Ag6Pd2Sn3Sb (Pmm2)

This crystal was built from Ni6In2Sn3Sb (Pmm2; itself made from Ni2InSn by substitution) by replacing In by Pd, then replacing Ni by Ag.

Structure relaxed by PBEsol in our DFT code. Relaxed separately: the hybrid HSE06 (our DFT code).

Computing times, on virtual CPUs of a shared AMD EPYC server
Method | k-points | One run
PBEsol (our DFT code) | 7×6×4 | 2 min on 1 CPU
r2SCAN (GPAW) | 7×6×4 | not given
HSE06 (our DFT code) | 7×6×4 | 80 s on 12 CPUs
PBEsol+DMFT (w2dynamics) | 8×6×4 | not given
One run is the wall time to compute the 12-atom cell from scratch, at fixed geometry with those k-points, plus any analysis of its bands, orbitals and charges, which differs between methods. DMFT's k-points and times are for primitive cells, which can have fewer atoms, and one run covers its bands and all the iterations of its loop.

A machine-learned potential finds that this structure, once disturbed, distorts and gains at least 100 meV per atom. HSE06 tends to make a metal's bands too wide and its moments too large, so a GGA is often nearer to measurement. The density of states is a broadened average over interpolated bands, and can be 20% or more from the value at the Fermi level itself.

The crystal is orthorhombic (Pmm2). Its primitive cell in POSCAR format:
Ag6Pd2Sn3Sb
1.0
0 0 -4.6211
0 5.6034 0
9.824 0 0
Ag Pd Sn Sb
6 2 3 1
Direct
0 0.5 0.4973
0 0 0.9961
0 0.7443 0.2513
0 0.2455 0.7505
0 0.2557 0.2513
0 0.7545 0.7505
0.5 0.5 0.3415
0.5 0 0.841
0.5 0.5 0.66
0 0.5 0.9978
0 0 0.4993
0.5 0 0.1633

Formation energy (eV/atom): PBEsol gives 0.128, HSE06 gives 0.128
Volume per atom (Å³): PBEsol gives 21.20, HSE06 gives 22.14
Density of states within 0.4 eV of E_F (states/eV per atom): PBEsol gives 0.44, HSE06 gives 0.36

It has no band gap in PBEsol. It has none in HSE06 either. The machine-learned potential MACE-MPA-0 has no result, as it relaxes the crystal to another structure. Dynamical mean-field theory (PBEsol+DMFT in w2dynamics; U = 5.1 eV and J = 0.7 eV on Pd d; a static U of 2 eV on Sb p) describes the paramagnet at 600 K. Such results depend on U and J, and some true Mott insulators stay metals. The paramagnet is a Fermi liquid. It has a mass enhancement of 1.0 and no large unscreened d moment.

In PBEsol it is unstable against its elements.